Relaxed structures: Ir5Ni

In Ir5Ni, a fraction x of the Ni atoms was replaced by Pd. Every composition used one cell of 12 atoms with 2 of these sites, and the atoms and the lattice relaxed.

Ir10NiPd (I4/mmm), relaxed in PBEsol (VASP):
{"group": "I4/mmm", "cell": {"a": 3.823, "c": 22.753}, "sites": [["Ir", "4d", 0, 0.5, 0.25], ["Ir", "4e", 0, 0, 0.165], ["Ir", "4e", 0, 0, 0.335], ["Ir", "8g", 0, 0.5, 0.0826], ["Ni", "2a", 0, 0, 0], ["Pd", "2b", 0, 0, 0.5]]}
